Computed properties of SnC6 (P6/mmm)

SnC6 was derived from InC6 (P6/mmm; itself made from LiC6 by substitution) by replacing In by Sn.

Method
The geometry is from PBE (VASP, 520 eV cutoff) under symmetry constraints. Values from the machine-learned potential PET-OMat-S follow a separate relaxation.

Computing times, on virtual CPUs of a shared server
Method | k-points | One run
PBE (VASP) | 10×10×5 | 1.7 min on 1 CPU
r2SCAN (VASP) | 10×10×5 | 4.2 min on 2 CPUs
PET-OMat-S | n/a | under 1 s on 1 CPU
One run is the wall time to compute the 7-atom cell from scratch, at fixed geometry with those k-points, plus any analysis of its bands, orbitals and charges, which differs between methods.

A machine-learned potential finds that this structure, once disturbed, distorts and gains at least 153 meV per atom. The density of states is a broadened average over interpolated bands, and can be 20% or more from the value at the Fermi level itself. The formation energy's elemental references include diamond-cubic C.

Structure
data_SnC6
_symmetry_space_group_name_H-M 'P6/mmm'
_symmetry_Int_Tables_number 191
_cell_length_a 4.247
_cell_length_b 4.247
_cell_length_c 7.72
_cell_angle_alpha 90
_cell_angle_beta 90
_cell_angle_gamma 120
loop_
_atom_site_label
_atom_site_fract_x
_atom_site_fract_y
_atom_site_fract_z
C1 0 0.3333 0.5
Sn1 0 0 0

Properties
Formation energy (eV/atom): PBE gives 0.146, PET-OMat-S gives 0.212
Volume per atom (Å³): PBE gives 17.23, PET-OMat-S gives 18.42
Density of states at E_F (states/eV per atom): PBE gives 0.25

It has no band gap in PBE, and the states at the Fermi level are mainly Sn p. The tight-binding model GFN1-xTB has no result, as it relaxes the parent to another structure.

Stability
At 0 K, PET-OMat-S finds almost no stiffness against one strain. In PBE it is unstable against its elements.